Relaxed structures: Pt4Zn3Al

In Pt4Zn3Al, every Zn atom was replaced by Mg or Cd. Each began in the structure of Pt4Zn3Al, and the atoms and the lattice relaxed within its symmetry.

Pt4Zn3Al (I4/mmm), relaxed in PBEsol (our DFT code):
{"group": "I4/mmm", "cell": {"a": 4.003, "c": 13.992}, "sites": [["Al", "2b", 0, 0, 0.5], ["Pt", "8g", 0, 0.5, 0.1225], ["Zn", "2a", 0, 0, 0], ["Zn", "4e", 0, 0, 0.2485]]}

Pt4Zn3Al (I4/mmm), relaxed in optB86b-vdW (VASP):
{"group": "I4/mmm", "cell": {"a": 4.037, "c": 14.089}, "sites": [["Al", "2b", 0, 0, 0.5], ["Pt", "8g", 0, 0.5, 0.122], ["Zn", "2a", 0, 0, 0], ["Zn", "4e", 0, 0, 0.2484]]}

Pt4Zn3Al (I4/mmm), relaxed in TM (VASP):
{"group": "I4/mmm", "cell": {"a": 4.0, "c": 13.992}, "sites": [["Al", "2b", 0, 0, 0.5], ["Pt", "8g", 0, 0.5, 0.1225], ["Zn", "2a", 0, 0, 0], ["Zn", "4e", 0, 0, 0.2497]]}

Pt4Zn3Al (I4/mmm), relaxed in r2SCAN+SOC (our DFT code):
{"group": "I4/mmm", "cell": {"a": 4.018, "c": 14.023}, "sites": [["Al", "2b", 0, 0, 0.5], ["Pt", "8g", 0, 0.5, 0.1222], ["Zn", "2a", 0, 0, 0], ["Zn", "4e", 0, 0, 0.2484]]}

Pt4Zn3Al (I4/mmm), relaxed in HSEsol (our DFT code):
{"group": "I4/mmm", "cell": {"a": 3.996, "c": 13.923}, "sites": [["Al", "2b", 0, 0, 0.5], ["Pt", "8g", 0, 0.5, 0.122], ["Zn", "2a", 0, 0, 0], ["Zn", "4e", 0, 0, 0.2486]]}

Pt4Zn3Al (I4/mmm), relaxed in HSE06 (our DFT code):
{"group": "I4/mmm", "cell": {"a": 4.031, "c": 14.045}, "sites": [["Al", "2b", 0, 0, 0.5], ["Pt", "8g", 0, 0.5, 0.1215], ["Zn", "2a", 0, 0, 0], ["Zn", "4e", 0, 0, 0.2485]]}

Pt4Mg3Al (I4/mmm), relaxed in r2SCAN+SOC (our DFT code):
{"group": "I4/mmm", "cell": {"a": 4.137, "c": 14.098}, "sites": [["Al", "2b", 0, 0, 0.5], ["Mg", "2a", 0, 0, 0], ["Mg", "4e", 0, 0, 0.2488], ["Pt", "8g", 0, 0.5, 0.1184]]}

Pt4Cd3Al (I4/mmm), relaxed in PBEsol (our DFT code):
{"group": "I4/mmm", "cell": {"a": 4.134, "c": 15.037}, "sites": [["Al", "2b", 0, 0, 0.5], ["Cd", "2a", 0, 0, 0], ["Cd", "4e", 0, 0, 0.2487], ["Pt", "8g", 0, 0.5, 0.1175]]}

Pt4Cd3Al (I4/mmm), relaxed in optB86b-vdW (VASP):
{"group": "I4/mmm", "cell": {"a": 4.174, "c": 15.154}, "sites": [["Al", "2b", 0, 0, 0.5], ["Cd", "2a", 0, 0, 0], ["Cd", "4e", 0, 0, 0.2487], ["Pt", "8g", 0, 0.5, 0.1171]]}

Pt4Cd3Al (I4/mmm), relaxed in TM (VASP):
{"group": "I4/mmm", "cell": {"a": 4.142, "c": 15.053}, "sites": [["Al", "2b", 0, 0, 0.5], ["Cd", "2a", 0, 0, 0], ["Cd", "4e", 0, 0, 0.2489], ["Pt", "8g", 0, 0.5, 0.1175]]}

Pt4Cd3Al (I4/mmm), relaxed in r2SCAN+SOC (our DFT code):
{"group": "I4/mmm", "cell": {"a": 4.162, "c": 15.081}, "sites": [["Al", "2b", 0, 0, 0.5], ["Cd", "2a", 0, 0, 0], ["Cd", "4e", 0, 0, 0.2487], ["Pt", "8g", 0, 0.5, 0.117]]}

Pt4Cd3Al (I4/mmm), relaxed in HSEsol (our DFT code):
{"group": "I4/mmm", "cell": {"a": 4.135, "c": 14.887}, "sites": [["Al", "2b", 0, 0, 0.5], ["Cd", "2a", 0, 0, 0], ["Cd", "4e", 0, 0, 0.2487], ["Pt", "8g", 0, 0.5, 0.1171]]}

Pt4Cd3Al (I4/mmm), relaxed in HSE06 (our DFT code):
{"group": "I4/mmm", "cell": {"a": 4.176, "c": 15.017}, "sites": [["Al", "2b", 0, 0, 0.5], ["Cd", "2a", 0, 0, 0], ["Cd", "4e", 0, 0, 0.2486], ["Pt", "8g", 0, 0.5, 0.1166]]}

Pt4Cd3Al (I4/mmm), held on the lattice of Pt4Zn3Al, relaxed in r2SCAN (our DFT code):
{"group": "I4/mmm", "cell": {"a": 4.026, "c": 13.997}, "sites": [["Al", "2b", 0, 0, 0.5], ["Cd", "2a", 0, 0, 0], ["Cd", "4e", 0, 0, 0.2494], ["Pt", "8g", 0, 0.5, 0.1182]]}

Pt4Cd3Al (I4/mmm), held on the lattice of Pt4Zn3Al, relaxed in PBEsol (our DFT code):
{"group": "I4/mmm", "cell": {"a": 4.003, "c": 13.992}, "sites": [["Al", "2b", 0, 0, 0.5], ["Cd", "2a", 0, 0, 0], ["Cd", "4e", 0, 0, 0.2493], ["Pt", "8g", 0, 0.5, 0.1185]]}

Pt4Cd3Al (I4/mmm), held on the lattice of Pt4Zn3Al, relaxed in r2SCAN+SOC (our DFT code):
{"group": "I4/mmm", "cell": {"a": 4.018, "c": 14.023}, "sites": [["Al", "2b", 0, 0, 0.5], ["Cd", "2a", 0, 0, 0], ["Cd", "4e", 0, 0, 0.2494], ["Pt", "8g", 0, 0.5, 0.1182]]}

Pt4Cd3Al (I4/mmm), held on the lattice of Pt4Zn3Al, relaxed in HSE06 (our DFT code):
{"group": "I4/mmm", "cell": {"a": 4.031, "c": 14.042}, "sites": [["Al", "2b", 0, 0, 0.5], ["Cd", "2a", 0, 0, 0], ["Cd", "4e", 0, 0, 0.2494], ["Pt", "8g", 0, 0.5, 0.118]]}
